Monoclinic InAl3N3Sb from first principles

This crystal was built from InAl3N3P (Pm; itself made from AlN by substitution) by replacing P by Sb.

Method
Structure relaxed by r2SCAN in the program VASP. Relaxed separately: PBEsol (Quantum ESPRESSO).

Computing times, on virtual CPUs of a shared Intel Xeon server
Method | k-points | One run
r2SCAN (VASP) | 7×12×7 | not given
r2SCAN (GPAW) | 7×12×7 | 11 min on 8 CPUs
PBEsol (Quantum ESPRESSO) | 7×12×7 | not given
SCAN (VASP) | 7×12×7 | not given
TASK (VASP) | 7×12×7 | not given
HSE06 (VASP) | 6×12×6 | not given
sX-LDA (VASP) | 4×7×4 | not given
One run is the wall time to compute the 8-atom cell from scratch, at fixed geometry with those k-points, plus any analysis of its bands, orbitals and charges, which differs between methods. HSE06 (VASP) takes its exact exchange from every second k-point along each axis.

The density of states is a broadened average over interpolated bands, and can be 20% or more from the value at the Fermi level itself.

Structure
The crystal is monoclinic, Pm (No. 6), with a = 6.320 Å, b = 3.201 Å, c = 6.603 Å, β = 90.3°. Its sites are N 1a (0.338, 0, 0.028), 1b (0.123, 1/2, 0.344), 1a (0.695, 0, 0.333); Al 1b (0.203, 1/2, 0.068), 1b (0.838, 1/2, 0.404), 1a (0.616, 0, 0.062); Sb 1b (0.858, 1/2, 0.823); In 1a (0.329, 0, 0.458).

Properties
Method | Formation energy (eV/atom) | Volume per atom (Å³) | Density of states at E_F (states/eV per atom)
r2SCAN | −0.640 | 16.70 | 0.18
PBEsol | −0.519 | 15.86 | 0.21

It has no band gap in r2SCAN. It has none in HSE06 either. The machine-learned potential SevenNet-l3i5 has no result, as it relaxes the crystal to another structure.